Relaxed structures from a DFT study of Ti on C's site in C (Fd-3m)

They can include metastable forms and reference structures, such as a clean host or a free molecule. Learned potentials proposed many of the starting structures, and made any amorphous part.

A periodic cell (C127Ti, charge -2, net moment 2 μB), relaxed in HSE06:
128
Lattice="7.1195 -7.1195 0 7.1195 0 7.1195 0 -7.1195 7.1195" pbc="T T T"
C 4.872 -3.981 1.323
C 3.14 -2.248 1.324
C 6.497 -5.608 1.51
C 1.516 -0.624 1.513
C 3.997 -4.892 2.226
C 2.226 -3.122 2.225
C 7.593 -8.488 2.256
C 5.752 -6.649 2.254
C 6.681 -7.56 3.112
C 4.872 -5.795 3.137
C 8.452 -5.79 3.111
C 3.114 -4.007 3.111
C 6.686 -3.981 3.136
C 1.326 -2.248 3.137
C 4.899 -2.223 3.111
C 3.14 -0.435 3.136
C 7.569 -10.235 4.002
C 5.786 -8.452 4.002
C 9.346 -8.457 4.009
C 4.004 -6.67 4.002
C 7.564 -6.674 4.001
C 2.226 -4.893 3.996
C 5.782 -4.893 4.009
C 4.005 -3.115 4.002
C 6.676 -9.345 4.892
C 4.896 -7.565 4.892
C 8.455 -7.565 4.894
C 3.14 -5.795 4.869
C 6.675 -5.785 4.893
C 10.236 -5.785 4.892
C 1.326 -3.981 4.869
C 4.899 -4.007 4.894
C 8.456 -4.004 4.892
C 3.114 -2.223 4.894
C 6.686 -2.249 4.869
C 4.872 -0.435 4.868
C 7.593 -11.981 5.748
C 2.256 -6.647 5.75
C 5.786 -10.235 5.785
C 9.346 -10.228 5.78
C 4.004 -8.452 5.785
C 7.564 -8.454 5.784
C 11.117 -8.457 5.779
C 5.784 -6.675 5.783
C 9.343 -6.675 5.782
C 4.011 -4.893 5.78
C 7.564 -4.895 5.782
C 5.782 -3.122 5.78
C 1.516 -5.606 6.492
C 6.497 -0.622 6.495
C 6.681 -11.125 6.677
C 4.895 -9.345 6.672
C 8.456 -9.344 6.672
C 3.116 -7.56 6.676
C 6.675 -7.565 6.672
C 10.234 -7.565 6.672
C 4.897 -5.785 6.673
C 8.456 -5.784 6.672
C 12.016 -5.79 6.678
C 3.14 -3.982 6.682
C 6.676 -4.006 6.672
C 10.236 -4.005 6.673
C 4.872 -2.25 6.682
C 8.451 -2.224 6.677
C 9.375 -11.983 7.535
C 12.871 -8.485 7.537
Ti 7.564 -13.794 7.562
C 5.752 -11.984 7.588
C 4.004 -10.234 7.567
C 7.564 -10.236 7.563
C 11.123 -10.234 7.557
C 2.255 -8.486 7.59
C 5.784 -8.454 7.562
C 9.343 -8.454 7.562
C 4.003 -6.675 7.562
C 7.564 -6.675 7.562
C 11.124 -6.675 7.562
C 5.785 -4.895 7.562
C 9.343 -4.895 7.562
C 7.564 -3.114 7.562
C 8.451 -11.126 8.447
C 12.016 -7.559 8.447
C 3.116 -5.789 8.448
C 6.681 -2.224 8.447
C 6.676 -9.344 8.453
C 10.235 -9.345 8.452
C 4.897 -7.564 8.453
C 8.456 -7.565 8.452
C 6.675 -5.785 8.452
C 10.235 -5.785 8.452
C 4.895 -4.005 8.452
C 8.456 -4.006 8.452
C 11.123 -12.017 9.34
C 5.781 -10.228 9.344
C 9.341 -10.235 9.34
C 12.905 -10.234 9.339
C 4.011 -8.457 9.344
C 7.564 -8.454 9.342
C 11.123 -8.452 9.339
C 5.785 -6.675 9.342
C 9.343 -6.675 9.341
C 7.564 -4.896 9.341
C 9.376 -13.822 9.374
C 7.539 -11.985 9.371
C 10.233 -11.126 10.231
C 8.456 -9.345 10.233
C 12.016 -9.343 10.23
C 6.676 -7.565 10.231
C 10.236 -7.565 10.232
C 4.895 -5.784 10.232
C 8.456 -5.785 10.23
C 6.675 -4.005 10.232
C 11.123 -13.799 11.122
C 9.341 -12.017 11.122
C 12.906 -12.017 11.122
C 7.559 -10.235 11.122
C 11.123 -10.234 11.122
C 5.782 -8.457 11.116
C 9.341 -8.452 11.122
C 7.564 -6.675 11.123
C 12.016 -11.126 12.013
C 10.234 -9.343 12.013
C 8.451 -7.56 12.013
C 6.681 -5.79 12.012
C 12.871 -13.82 12.871
C 11.124 -12.017 12.905
C 9.341 -10.234 12.905
C 7.539 -8.484 12.872

A periodic cell (C127Ti, charge +1, net moment 1 μB), relaxed in DD-RSH-CAM:
128
Lattice="7.1195 -7.1195 0 7.1195 0 7.1195 0 -7.1195 7.1195" pbc="T T T"
Ti 7.226 -6.894 0.667
C 4.869 -3.971 1.337
C 3.146 -2.248 1.327
C 1.55 -0.561 1.44
C 6.506 -5.5 1.552
C 7.606 -8.477 2.241
C 3.993 -4.885 2.227
C 2.233 -3.123 2.221
C 5.753 -6.631 2.27
C 6.694 -7.548 3.122
C 4.864 -5.767 3.146
C 8.468 -5.782 3.123
C 3.11 -4.006 3.118
C 6.675 -3.967 3.147
C 1.348 -2.242 3.127
C 4.896 -2.222 3.108
C 3.145 -0.442 3.132
C 7.57 -10.239 4.004
C 9.353 -8.455 4.008
C 5.792 -8.45 3.998
C 3.997 -6.674 4.012
C 7.576 -6.667 4.009
C 2.221 -4.899 4.006
C 5.782 -4.886 4.018
C 4.004 -3.117 4.002
C 6.686 -9.34 4.888
C 4.904 -7.561 4.89
C 8.463 -7.564 4.894
C 3.113 -5.793 4.896
C 6.681 -5.782 4.896
C 10.246 -5.785 4.892
C 1.332 -4.005 4.89
C 4.888 -4.011 4.897
C 8.466 -4.007 4.891
C 6.676 -2.262 4.852
C 3.111 -2.232 4.891
C 4.87 -0.452 4.856
C 7.57 -12.014 5.779
C 5.791 -10.228 5.777
C 9.341 -10.24 5.785
C 4.015 -8.454 5.776
C 7.57 -8.452 5.782
C 11.113 -8.461 5.77
C 2.223 -6.679 5.786
C 5.79 -6.673 5.782
C 9.35 -6.673 5.78
C 4 -4.902 5.787
C 7.572 -4.896 5.78
C 5.782 -3.132 5.771
C 6.514 -0.664 6.39
C 1.364 -5.761 6.647
C 6.683 -11.11 6.669
C 4.905 -9.341 6.667
C 8.46 -9.342 6.671
C 3.132 -7.569 6.668
C 6.682 -7.563 6.67
C 10.236 -7.565 6.666
C 4.901 -5.787 6.672
C 8.462 -5.785 6.669
C 12.02 -5.789 6.674
C 3.114 -4.011 6.677
C 6.681 -4.011 6.666
C 10.246 -4.008 6.67
C 4.865 -2.26 6.652
C 8.469 -2.24 6.666
C 12.874 -8.503 7.517
C 5.765 -11.96 7.57
C 9.344 -12.02 7.564
C 4.011 -10.232 7.558
C 7.57 -10.228 7.562
C 11.117 -10.246 7.558
C 2.281 -8.489 7.563
C 5.791 -8.452 7.559
C 9.349 -8.453 7.559
C 4.013 -6.676 7.56
C 7.571 -6.674 7.559
C 11.123 -6.67 7.555
C 5.791 -4.897 7.558
C 9.35 -4.896 7.558
C 7.576 -3.124 7.552
C 6.682 -9.338 8.45
C 10.243 -9.341 8.446
C 4.905 -7.564 8.448
C 8.461 -7.563 8.448
C 12.011 -7.549 8.435
C 6.682 -5.785 8.448
C 10.236 -5.782 8.45
C 4.904 -4.005 8.446
C 8.464 -4.01 8.449
C 6.694 -2.237 8.433
C 8.466 -11.109 8.455
C 3.132 -5.784 8.452
C 11.134 -12.012 9.338
C 5.784 -10.218 9.345
C 9.356 -10.227 9.34
C 12.912 -10.233 9.334
C 4.017 -8.456 9.34
C 7.571 -8.453 9.337
C 11.135 -8.452 9.337
C 5.792 -6.674 9.337
C 9.348 -6.674 9.337
C 7.57 -4.897 9.337
C 9.399 -13.8 9.37
C 7.581 -11.952 9.391
C 10.247 -11.121 10.228
C 8.466 -9.341 10.226
C 12.03 -9.34 10.223
C 6.682 -7.565 10.223
C 10.243 -7.561 10.226
C 4.905 -5.783 10.225
C 8.46 -5.787 10.227
C 6.685 -4.004 10.225
C 11.13 -13.793 11.117
C 9.358 -12.011 11.123
C 12.911 -12.013 11.113
C 7.577 -10.234 11.118
C 11.135 -10.231 11.116
C 5.785 -8.46 11.104
C 9.356 -8.455 11.112
C 7.57 -6.677 11.113
C 12.028 -11.122 12.006
C 10.247 -9.344 12.006
C 8.465 -7.571 11.995
C 6.683 -5.785 11.996
C 12.885 -13.806 12.845
C 7.582 -8.508 12.837
C 11.136 -12.013 12.897
C 9.358 -10.24 12.896

A periodic cell (C127Ti), relaxed in DD-RSH-CAM:
128
Lattice="7.1195 -7.1195 0 7.1195 0 7.1195 0 -7.1195 7.1195" pbc="T T T"
C 3.1 -2.223 1.345
C 4.858 -3.982 1.367
C 1.346 -0.464 1.369
C 6.511 -5.637 1.609
C 7.55 -8.45 2.236
C 2.207 -3.111 2.239
C 5.729 -6.669 2.308
C 3.98 -4.896 2.254
C 6.66 -7.569 3.146
C 8.445 -5.785 3.145
C 3.099 -4.001 3.13
C 1.315 -2.222 3.128
C 4.877 -2.224 3.129
C 3.099 -0.439 3.128
C 4.854 -5.796 3.169
C 6.669 -3.98 3.168
C 7.557 -10.229 4.016
C 5.775 -8.462 4.031
C 9.327 -8.452 4.017
C 3.995 -6.678 4.028
C 7.552 -6.678 4.03
C 2.223 -4.896 4.013
C 5.769 -4.896 4.038
C 3.991 -3.117 4.023
C 6.669 -9.351 4.918
C 4.888 -7.572 4.919
C 8.443 -7.568 4.915
C 3.138 -5.795 4.887
C 6.666 -5.79 4.92
C 10.227 -5.794 4.919
C 1.337 -3.984 4.889
C 4.886 -4.011 4.917
C 8.448 -4.013 4.918
C 6.669 -2.262 4.885
C 3.1 -2.224 4.907
C 4.858 -0.461 4.888
C 7.607 -11.983 5.769
C 5.779 -10.245 5.811
C 9.342 -10.227 5.801
C 4 -8.463 5.807
C 7.555 -8.459 5.807
C 11.099 -8.468 5.802
C 2.276 -6.668 5.764
C 5.776 -6.681 5.808
C 9.332 -6.681 5.807
C 4.006 -4.896 5.802
C 7.554 -4.902 5.808
C 5.769 -3.132 5.802
C 1.576 -5.644 6.549
C 6.511 -0.703 6.543
C 6.682 -11.122 6.711
C 4.889 -9.352 6.699
C 8.449 -9.346 6.695
C 3.117 -7.569 6.69
C 6.667 -7.57 6.697
C 10.22 -7.573 6.696
C 4.891 -5.79 6.695
C 8.445 -5.791 6.697
C 11.996 -5.806 6.712
C 3.138 -3.98 6.7
C 6.665 -4.014 6.696
C 10.227 -4.013 6.699
C 4.854 -2.263 6.701
C 8.446 -2.239 6.691
Ti 7.258 -13.514 7.3
C 5.737 -11.984 7.634
C 9.395 -11.978 7.573
C 3.984 -10.23 7.589
C 7.561 -10.234 7.592
C 11.114 -10.241 7.585
C 5.776 -8.459 7.586
C 9.333 -8.46 7.588
C 12.849 -8.521 7.576
C 2.206 -8.45 7.582
C 3.999 -6.678 7.584
C 7.555 -6.681 7.586
C 11.106 -6.687 7.593
C 5.776 -4.902 7.587
C 9.332 -4.901 7.587
C 7.552 -3.124 7.584
C 8.449 -11.125 8.477
C 10.226 -9.351 8.477
C 6.666 -9.345 8.479
C 4.886 -7.568 8.473
C 8.446 -7.57 8.476
C 11.999 -7.572 8.478
C 3.117 -5.784 8.475
C 6.667 -5.791 8.476
C 10.22 -5.79 8.479
C 4.889 -4.013 8.478
C 8.443 -4.009 8.473
C 6.66 -2.24 8.475
C 9.326 -13.795 9.355
C 7.545 -11.978 9.424
C 11.12 -12.021 9.368
C 5.769 -10.226 9.373
C 9.337 -10.239 9.368
C 12.895 -10.245 9.369
C 3.986 -8.452 9.358
C 7.556 -8.46 9.366
C 11.112 -8.463 9.369
C 5.776 -6.681 9.364
C 9.333 -6.681 9.366
C 7.555 -4.901 9.364
C 10.229 -11.133 10.259
C 8.448 -9.351 10.256
C 12.008 -9.353 10.259
C 6.666 -7.573 10.251
C 10.226 -7.571 10.257
C 4.889 -5.793 10.257
C 8.448 -5.79 10.252
C 6.67 -4.013 10.257
C 11.103 -13.803 11.135
C 7.553 -10.241 11.147
C 11.118 -10.244 11.149
C 5.769 -8.468 11.132
C 9.337 -8.463 11.145
C 7.561 -6.687 11.139
C 9.337 -12.022 11.151
C 12.898 -12.025 11.15
C 12.012 -11.137 12.042
C 10.229 -9.354 12.038
C 8.448 -7.571 12.03
C 6.682 -5.805 12.027
C 12.856 -13.848 12.889
C 11.118 -12.025 12.93
C 9.336 -10.246 12.927
C 7.545 -8.518 12.884

A periodic cell (C127Ti, charge -1, net moment 1 μB), relaxed in DD-RSH-CAM:
128
Lattice="7.1195 -7.1195 0 7.1195 0 7.1195 0 -7.1195 7.1195" pbc="T T T"
C 4.867 -3.978 1.326
C 3.144 -2.248 1.325
C 6.494 -5.601 1.514
C 1.515 -0.595 1.477
C 7.593 -8.478 2.242
C 3.995 -4.893 2.226
C 2.228 -3.122 2.222
C 5.744 -6.648 2.259
C 6.681 -7.559 3.108
C 4.868 -5.794 3.138
C 8.457 -5.791 3.109
C 3.114 -4.007 3.112
C 6.686 -3.983 3.135
C 1.333 -2.245 3.128
C 4.9 -2.225 3.111
C 3.142 -0.44 3.132
C 7.57 -10.236 4.001
C 5.79 -8.454 4
C 9.348 -8.458 4.005
C 4.005 -6.673 4.004
C 7.566 -6.675 4
C 2.228 -4.896 3.999
C 5.783 -4.895 4.008
C 4.006 -3.117 4.002
C 6.679 -9.347 4.891
C 4.901 -7.566 4.89
C 8.458 -7.566 4.891
C 3.144 -5.795 4.872
C 6.679 -5.785 4.892
C 10.238 -5.787 4.89
C 1.332 -3.989 4.874
C 4.901 -4.009 4.893
C 8.458 -4.007 4.89
C 6.685 -2.251 4.868
C 3.114 -2.227 4.892
C 4.868 -0.44 4.865
C 7.594 -11.995 5.761
C 5.79 -10.238 5.784
C 9.348 -10.233 5.78
C 4.012 -8.455 5.782
C 7.567 -8.456 5.781
C 11.115 -8.461 5.778
C 2.267 -6.654 5.754
C 5.79 -6.677 5.781
C 9.345 -6.676 5.781
C 4.015 -4.894 5.78
C 7.567 -4.897 5.782
C 5.782 -3.124 5.78
C 1.514 -5.641 6.527
C 6.496 -0.631 6.491
C 6.681 -11.128 6.679
C 4.9 -9.347 6.672
C 8.458 -9.347 6.671
C 3.13 -7.566 6.672
C 6.68 -7.567 6.671
C 10.234 -7.568 6.671
C 4.904 -5.787 6.671
C 8.457 -5.786 6.671
C 12.013 -5.79 6.675
C 3.143 -3.985 6.68
C 6.678 -4.008 6.671
C 10.237 -4.005 6.672
C 4.867 -2.255 6.679
C 8.459 -2.225 6.676
C 9.387 -11.986 7.539
C 12.863 -8.497 7.533
Ti 7.502 -13.797 7.562
C 5.742 -11.975 7.59
C 4.004 -10.234 7.566
C 7.567 -10.237 7.562
C 11.124 -10.239 7.557
C 2.269 -8.487 7.584
C 5.79 -8.457 7.561
C 9.343 -8.456 7.561
C 4.014 -6.676 7.562
C 7.567 -6.677 7.561
C 11.12 -6.676 7.561
C 5.789 -4.897 7.562
C 9.344 -4.897 7.561
C 7.567 -3.116 7.56
C 8.458 -11.127 8.447
C 12.011 -7.563 8.447
C 6.681 -2.227 8.444
C 6.679 -9.346 8.453
C 10.237 -9.347 8.45
C 4.904 -7.567 8.452
C 8.457 -7.567 8.453
C 3.128 -5.786 8.451
C 6.68 -5.787 8.452
C 10.233 -5.786 8.453
C 4.901 -4.006 8.452
C 8.458 -4.008 8.451
C 11.131 -12.018 9.34
C 5.783 -10.229 9.344
C 9.345 -10.236 9.339
C 12.91 -10.235 9.339
C 4.015 -8.458 9.343
C 7.566 -8.457 9.342
C 11.124 -8.455 9.34
C 5.789 -6.676 9.342
C 9.344 -6.677 9.342
C 7.567 -4.897 9.341
C 9.386 -13.819 9.37
C 7.547 -11.986 9.37
C 10.239 -11.127 10.23
C 8.458 -9.347 10.232
C 12.02 -9.345 10.229
C 6.679 -7.567 10.231
C 10.237 -7.566 10.232
C 4.9 -5.787 10.233
C 8.458 -5.787 10.232
C 6.679 -4.007 10.232
C 11.124 -13.801 11.119
C 9.345 -12.018 11.12
C 12.909 -12.019 11.124
C 7.562 -10.236 11.121
C 11.127 -10.236 11.121
C 5.783 -8.459 11.115
C 9.345 -8.455 11.122
C 7.567 -6.678 11.123
C 12.02 -11.128 12.013
C 10.239 -9.345 12.013
C 8.458 -7.562 12.014
C 6.682 -5.795 12.014
C 12.865 -13.825 12.863
C 11.124 -12.018 12.904
C 9.344 -10.236 12.902
C 7.547 -8.487 12.872

A periodic cell (C127Ti, charge +2, net moment 2 μB), relaxed in DD-RSH-CAM:
128
Lattice="7.1195 -7.1195 0 7.1195 0 7.1195 0 -7.1195 7.1195" pbc="T T T"
C 4.854 -3.979 1.374
C 3.1 -2.227 1.35
C 1.344 -0.472 1.376
C 6.503 -5.61 1.622
C 7.548 -8.456 2.242
C 2.207 -3.113 2.239
C 5.745 -6.68 2.301
C 3.982 -4.896 2.253
C 3.098 -3.999 3.128
C 1.317 -2.225 3.131
C 4.873 -2.223 3.128
C 3.099 -0.444 3.132
C 6.662 -7.572 3.152
C 4.852 -5.782 3.169
C 8.448 -5.786 3.153
C 6.656 -3.977 3.171
C 7.551 -10.228 4.014
C 5.773 -8.464 4.033
C 9.326 -8.452 4.019
C 3.995 -6.687 4.028
C 7.554 -6.679 4.033
C 2.222 -4.893 4.008
C 5.772 -4.897 4.04
C 3.993 -3.116 4.022
C 6.668 -9.35 4.919
C 4.888 -7.573 4.921
C 8.443 -7.567 4.918
C 3.137 -5.776 4.883
C 6.665 -5.791 4.923
C 10.226 -5.793 4.921
C 1.345 -3.974 4.881
C 4.884 -4.009 4.915
C 8.448 -4.015 4.921
C 6.655 -2.266 4.883
C 3.098 -2.222 4.904
C 4.852 -0.468 4.884
C 7.588 -11.979 5.768
C 5.776 -10.242 5.808
C 9.341 -10.221 5.799
C 4 -8.464 5.807
C 7.554 -8.458 5.807
C 11.1 -8.467 5.801
C 2.26 -6.688 5.779
C 5.776 -6.681 5.809
C 9.333 -6.681 5.808
C 4.009 -4.896 5.802
C 7.555 -4.903 5.809
C 5.772 -3.135 5.802
C 1.61 -5.581 6.492
C 6.493 -0.723 6.513
C 6.68 -11.114 6.71
C 4.889 -9.35 6.7
C 8.447 -9.342 6.696
C 3.119 -7.574 6.698
C 6.666 -7.569 6.698
C 10.218 -7.572 6.696
C 4.891 -5.791 6.697
C 8.444 -5.792 6.698
C 11.992 -5.805 6.711
C 3.138 -3.976 6.682
C 6.665 -4.017 6.696
C 10.226 -4.016 6.7
C 4.851 -2.264 6.688
C 8.448 -2.248 6.693
Ti 7.279 -13.538 7.313
C 5.744 -11.986 7.623
C 9.38 -11.99 7.595
C 3.986 -10.232 7.585
C 7.56 -10.229 7.592
C 11.114 -10.242 7.592
C 2.211 -8.459 7.582
C 5.776 -8.458 7.587
C 9.335 -8.459 7.588
C 12.862 -8.516 7.586
C 4.001 -6.68 7.586
C 7.555 -6.681 7.587
C 11.106 -6.687 7.592
C 5.776 -4.902 7.587
C 9.333 -4.903 7.587
C 7.554 -3.128 7.585
C 8.444 -11.115 8.481
C 6.665 -9.343 8.479
C 10.224 -9.349 8.478
C 4.887 -7.569 8.475
C 8.444 -7.57 8.475
C 11.994 -7.572 8.478
C 3.119 -5.792 8.479
C 6.666 -5.792 8.475
C 10.218 -5.79 8.479
C 4.888 -4.016 8.479
C 8.443 -4.013 8.474
C 6.663 -2.246 8.478
C 9.329 -13.796 9.363
C 7.561 -11.981 9.426
C 11.119 -12.021 9.37
C 5.771 -10.225 9.373
C 9.34 -10.238 9.372
C 12.893 -10.246 9.369
C 3.987 -8.453 9.358
C 7.557 -8.459 9.365
C 11.114 -8.465 9.37
C 5.776 -6.681 9.364
C 9.334 -6.682 9.365
C 7.554 -4.902 9.364
C 6.664 -7.574 10.249
C 8.447 -5.79 10.248
C 10.229 -11.132 10.261
C 12.007 -9.354 10.26
C 8.447 -9.349 10.256
C 10.224 -7.572 10.256
C 4.889 -5.794 10.256
C 6.668 -4.014 10.255
C 11.105 -13.799 11.136
C 12.896 -12.022 11.148
C 7.564 -10.243 11.148
C 11.118 -10.243 11.15
C 5.77 -8.468 11.131
C 9.34 -8.465 11.145
C 7.56 -6.686 11.135
C 9.34 -12.021 11.153
C 12.01 -11.136 12.041
C 10.229 -9.354 12.039
C 8.443 -7.574 12.023
C 6.68 -5.806 12.021
C 12.86 -13.839 12.89
C 11.118 -12.023 12.929
C 9.34 -10.248 12.927
C 7.56 -8.521 12.887

A periodic cell (C127Ti, charge -2, net moment 2 μB), relaxed in DD-RSH-CAM:
128
Lattice="7.1195 -7.1195 0 7.1195 0 7.1195 0 -7.1195 7.1195" pbc="T T T"
C 4.872 -3.981 1.322
C 3.14 -2.248 1.323
C 6.498 -5.609 1.51
C 1.515 -0.623 1.512
C 3.997 -4.892 2.226
C 2.226 -3.122 2.225
C 7.595 -8.488 2.256
C 5.752 -6.648 2.254
C 6.681 -7.56 3.112
C 4.872 -5.796 3.137
C 8.451 -5.79 3.111
C 3.114 -4.007 3.111
C 6.686 -3.981 3.136
C 1.325 -2.248 3.136
C 4.899 -2.223 3.111
C 3.14 -0.435 3.136
C 7.57 -10.235 4.002
C 5.786 -8.452 4.002
C 9.346 -8.457 4.009
C 4.004 -6.669 4.002
C 7.564 -6.674 4.002
C 2.226 -4.893 3.996
C 5.782 -4.893 4.009
C 4.005 -3.115 4.002
C 6.676 -9.345 4.892
C 4.896 -7.565 4.892
C 8.455 -7.565 4.894
C 3.14 -5.795 4.869
C 6.676 -5.785 4.893
C 10.236 -5.785 4.892
C 1.325 -3.982 4.869
C 4.899 -4.007 4.894
C 8.456 -4.005 4.892
C 3.114 -2.223 4.894
C 6.687 -2.249 4.869
C 4.872 -0.434 4.868
C 7.595 -11.981 5.749
C 2.256 -6.646 5.75
C 5.786 -10.235 5.785
C 9.346 -10.228 5.78
C 4.004 -8.452 5.785
C 7.563 -8.454 5.784
C 11.117 -8.457 5.78
C 5.784 -6.675 5.783
C 9.343 -6.675 5.783
C 4.011 -4.893 5.78
C 7.564 -4.896 5.782
C 5.782 -3.122 5.78
C 1.515 -5.607 6.493
C 6.497 -0.622 6.495
C 6.682 -11.125 6.677
C 4.896 -9.345 6.672
C 8.456 -9.344 6.672
C 3.116 -7.56 6.676
C 6.675 -7.565 6.672
C 10.234 -7.565 6.672
C 4.897 -5.785 6.673
C 8.456 -5.784 6.672
C 12.016 -5.79 6.678
C 3.14 -3.982 6.682
C 6.676 -4.006 6.672
C 10.236 -4.005 6.673
C 4.872 -2.25 6.682
C 8.451 -2.224 6.678
C 9.374 -11.983 7.534
C 12.871 -8.486 7.536
Ti 7.562 -13.794 7.562
C 5.752 -11.983 7.589
C 4.004 -10.234 7.568
C 7.563 -10.235 7.563
C 11.123 -10.234 7.556
C 2.255 -8.486 7.591
C 5.784 -8.454 7.563
C 9.343 -8.454 7.562
C 4.003 -6.675 7.562
C 7.564 -6.675 7.562
C 11.124 -6.675 7.562
C 5.785 -4.895 7.562
C 9.343 -4.896 7.562
C 7.563 -3.114 7.562
C 8.451 -11.126 8.447
C 12.016 -7.559 8.447
C 3.116 -5.79 8.447
C 6.681 -2.225 8.447
C 6.676 -9.343 8.453
C 10.236 -9.345 8.452
C 4.898 -7.564 8.453
C 8.456 -7.565 8.452
C 6.675 -5.785 8.452
C 10.235 -5.785 8.452
C 4.895 -4.005 8.452
C 8.456 -4.006 8.452
C 11.123 -12.017 9.34
C 5.781 -10.228 9.344
C 9.34 -10.235 9.339
C 12.906 -10.234 9.339
C 4.011 -8.457 9.344
C 7.564 -8.454 9.342
C 11.123 -8.452 9.339
C 5.785 -6.675 9.342
C 9.343 -6.675 9.341
C 7.564 -4.896 9.341
C 9.375 -13.823 9.374
C 7.538 -11.985 9.371
C 10.234 -11.126 10.231
C 8.455 -9.345 10.233
C 12.017 -9.343 10.23
C 6.676 -7.565 10.231
C 10.236 -7.564 10.232
C 4.896 -5.785 10.232
C 8.456 -5.785 10.23
C 6.675 -4.005 10.232
C 11.123 -13.8 11.122
C 9.341 -12.017 11.121
C 12.906 -12.017 11.123
C 7.558 -10.235 11.122
C 11.123 -10.234 11.122
C 5.782 -8.457 11.116
C 9.341 -8.452 11.122
C 7.564 -6.675 11.123
C 12.017 -11.126 12.014
C 10.234 -9.343 12.013
C 8.451 -7.56 12.013
C 6.681 -5.79 12.013
C 12.871 -13.821 12.871
C 11.124 -12.017 12.905
C 9.341 -10.234 12.905
C 7.538 -8.484 12.872

A periodic cell (C127Ti), relaxed in HSE06:
128
Lattice="7.1195 -7.1195 0 7.1195 0 7.1195 0 -7.1195 7.1195" pbc="T T T"
Ti 7.258 -6.939 0.725
C 4.854 -3.95 1.324
C 3.138 -2.233 1.325
C 6.509 -5.51 1.484
C 1.577 -0.572 1.478
C 3.98 -4.865 2.224
C 2.223 -3.107 2.223
C 7.606 -8.47 2.256
C 5.737 -6.605 2.256
C 6.682 -7.528 3.116
C 4.857 -5.753 3.138
C 8.449 -5.762 3.114
C 3.099 -3.99 3.119
C 6.669 -3.952 3.14
C 1.337 -2.231 3.136
C 4.886 -2.203 3.109
C 3.138 -0.42 3.139
C 7.557 -10.223 4.01
C 5.78 -8.428 3.994
C 9.342 -8.438 4.012
C 3.984 -6.65 4.009
C 7.561 -6.646 4.005
C 2.207 -4.881 4.009
C 5.769 -4.866 4.013
C 3.991 -3.097 4.003
C 6.669 -9.321 4.888
C 4.889 -7.54 4.887
C 8.449 -7.544 4.893
C 3.1 -5.774 4.897
C 6.666 -5.76 4.893
C 10.226 -5.762 4.888
C 1.315 -3.991 4.897
C 4.877 -3.99 4.896
C 8.448 -3.983 4.888
C 3.099 -2.213 4.895
C 6.669 -2.234 4.857
C 4.854 -0.419 4.857
C 7.55 -12.003 5.789
C 5.776 -10.207 5.776
C 9.327 -10.222 5.787
C 4.001 -8.431 5.776
C 7.555 -8.432 5.78
C 11.1 -8.438 5.771
C 2.206 -6.657 5.789
C 5.776 -6.653 5.78
C 9.333 -6.651 5.779
C 3.986 -4.881 5.787
C 7.556 -4.873 5.779
C 5.769 -3.107 5.771
C 6.509 -0.578 6.415
C 6.66 -11.093 6.67
C 4.888 -9.32 6.666
C 8.443 -9.324 6.671
C 3.117 -7.549 6.669
C 6.667 -7.542 6.669
C 10.22 -7.543 6.666
C 4.886 -5.766 6.671
C 8.446 -5.762 6.669
C 11.999 -5.761 6.667
C 1.347 -5.75 6.654
C 3.099 -3.991 6.68
C 6.666 -3.988 6.666
C 10.226 -3.982 6.667
C 4.858 -2.232 6.658
C 8.449 -2.208 6.667
C 12.856 -8.47 7.51
C 9.326 -12.003 7.563
C 5.73 -11.931 7.569
C 3.995 -10.211 7.56
C 7.552 -10.209 7.561
C 11.103 -10.223 7.556
C 2.276 -8.475 7.57
C 5.776 -8.431 7.558
C 9.332 -8.432 7.558
C 3.999 -6.655 7.561
C 7.555 -6.652 7.558
C 11.106 -6.646 7.552
C 5.776 -4.875 7.558
C 9.334 -4.873 7.557
C 7.561 -3.1 7.552
C 6.665 -9.319 8.45
C 10.227 -9.32 8.445
C 4.891 -7.544 8.449
C 8.445 -7.542 8.448
C 11.996 -7.527 8.433
C 6.667 -5.763 8.448
C 10.22 -5.76 8.449
C 4.889 -3.982 8.446
C 8.448 -3.987 8.449
C 6.682 -2.211 8.434
C 8.445 -11.094 8.454
C 3.117 -5.764 8.455
C 11.12 -11.99 9.337
C 5.769 -10.201 9.343
C 9.337 -10.207 9.337
C 12.899 -10.208 9.334
C 4.006 -8.437 9.343
C 7.554 -8.431 9.337
C 11.118 -8.428 9.333
C 5.776 -6.652 9.337
C 9.332 -6.652 9.338
C 7.555 -4.875 9.338
C 9.395 -13.785 9.38
C 7.546 -11.935 9.38
C 10.229 -11.099 10.226
C 8.448 -9.32 10.226
C 12.012 -9.316 10.222
C 6.665 -7.543 10.225
C 10.227 -7.54 10.226
C 4.889 -5.761 10.226
C 8.443 -5.765 10.23
C 6.669 -3.981 10.226
C 11.114 -13.773 11.117
C 9.337 -11.99 11.119
C 12.895 -11.99 11.113
C 7.554 -10.211 11.117
C 11.118 -10.209 11.114
C 5.769 -8.437 11.107
C 9.337 -8.431 11.113
C 7.552 -6.655 11.115
C 12.008 -11.099 12.005
C 10.229 -9.32 12.004
C 8.446 -7.548 12
C 6.66 -5.764 11.999
C 12.849 -13.782 12.838
C 7.546 -8.475 12.84
C 11.113 -11.989 12.895
C 9.337 -10.213 12.895
